Computed properties of FeCoZnSi (P4/mmm)

This crystal was modelled from Fe2GaSi (P4/mmm) by replacing Ga by Zn, then making a 1 + 1 superlattice of Fe and Co (110) planes (on the ordered crystal's own axes).

VASP relaxed the cell in PBEsol, with PBE PAW potentials (Si, Fe, Co, Zn), a 450 eV cutoff, Gaussian smearing of 0.1 eV. That geometry also served for the hybrid HSE06 (VASP) and r2SCAN (Quantum ESPRESSO). A copy was also relaxed with the machine-learned potential PET-OMat-S.

Computing times, on virtual CPUs of a shared Intel Xeon server
Method | k-points | One run
PBEsol (VASP) | 9×9×6 | not given
r2SCAN (Quantum ESPRESSO) | 9×9×6 | 4.6 min on 6 CPUs
MS1 (VASP) | 9×9×6 | not given
HSE06 (VASP) | 8×8×6 | not given
PET-OMat-S | n/a | under 1 s on 1 CPU
PBEsol+DMFT (w2dynamics) | 10×10×6 | not given
One run is the wall time to compute the 8-atom cell from scratch, at fixed geometry with those k-points, plus any analysis of its bands, orbitals and charges, which differs between methods. HSE06 (VASP) takes its exact exchange from every second k-point along each axis. DMFT's k-points and times are for primitive cells, which can have fewer atoms, and one run covers its bands and all the iterations of its loop.

The properties listed below are for a state with no moment on Co or Fe. HSE06 tends to make a metal's bands too wide and its moments too large, so a GGA is often nearer to measurement. The density of states is a broadened average over interpolated bands, and can be 20% or more from the value at the Fermi level itself.

The crystal is tetragonal, P4/mmm (No. 123), with a = 3.874 Å, c = 5.766 Å. Its sites are Si 2e (0, 1/2, 1/2); Co 2g (0, 0, 0.274); Fe 2h (1/2, 1/2, 0.270); Zn 2f (0, 1/2, 0).

At 0 K, PET-OMat-S finds no imaginary vibration in a supercell of 64 atoms.

Property | Method and value
Formation energy (eV/atom) | PBEsol gives −0.361, PET-OMat-S gives −0.281
Volume per atom (Å³) | PBEsol gives 10.81, PET-OMat-S gives 11.27
Bulk modulus (GPa) | PET-OMat-S gives 173
Density of states within 0.4 eV of E_F (states/eV per atom) | PBEsol gives 0.98, HSE06 gives 0.27, r2SCAN gives 0.87

It has no band gap in PBEsol, and the states at the Fermi level are mainly Fe d and Co d. It has none in HSE06 either. Dynamical mean-field theory (PBEsol+DMFT in w2dynamics; U = 7.3 eV and J = 0.88 eV on Co d; U = 6.6 eV and J = 0.82 eV on Fe d) describes the paramagnet at 600 K. Such results depend on U and J. The paramagnet is a Fermi liquid. It has a mass enhancement of 1.5 and no large unscreened d moment.